Relaxed structures: PbSnO3

In PbSnO3, a fraction x of the Pb atoms was replaced by Sr. Every composition used one cell of 10 atoms with 2 of these sites, and the atoms and the lattice relaxed.

PbSnO3 (R-3), relaxed in optB88-vdW (VASP) (doubtful: it relaxed to a cell whose proportions differ from the given one's by over 8%):
{"group": "R-3", "cell": {"a": 5.553, "c": 18.479}, "sites": [["O", "18f", 0.004, 0.6326, 0.9379], ["Pb", "6c", 0, 0, 0.1209], ["Sn", "6c", 0, 0, 0.3356]]}

SrPbSn2O6 (R3), relaxed in optB88-vdW (VASP):
{"group": "R3", "cell": {"a": 5.655, "c": 16.645}, "sites": [["O", "9b", 0.0127, 0.6222, 0.9305], ["O", "9b", 0.066, 0.3469, 0.406], ["Pb", "3a", 0, 0, 0.128], ["Sn", "3a", 0, 0, 0.3403], ["Sn", "3a", 0, 0, 0.6579], ["Sr", "3a", 0, 0, 0.8642]]}

SrPbSn2O6 (R3), relaxed in r2SCAN+rVV10 (our DFT code):
{"group": "R3", "cell": {"a": 5.57, "c": 16.67}, "sites": [["O", "9b", 0.012, 0.397, 0.9283], ["O", "9b", 0.0547, 0.7105, 0.4012], ["Pb", "3a", 0, 0, 0.8734], ["Sn", "3a", 0, 0, 0.341], ["Sn", "3a", 0, 0, 0.6609], ["Sr", "3a", 0, 0, 0.1362]]}

SrSnO3 (R-3), relaxed in optB88-vdW (VASP):
{"group": "R-3", "cell": {"a": 5.669, "c": 16.198}, "sites": [["O", "18f", 0.0155, 0.4016, 0.9262], ["Sn", "6c", 0, 0, 0.3431], ["Sr", "6c", 0, 0, 0.1335]]}

SrSnO3 (R-3), relaxed in r2SCAN+rVV10 (our DFT code):
{"group": "R-3", "cell": {"a": 5.598, "c": 16.102}, "sites": [["O", "18f", 0.0145, 0.4024, 0.9268], ["Sn", "6c", 0, 0, 0.3423], ["Sr", "6c", 0, 0, 0.1336]]}
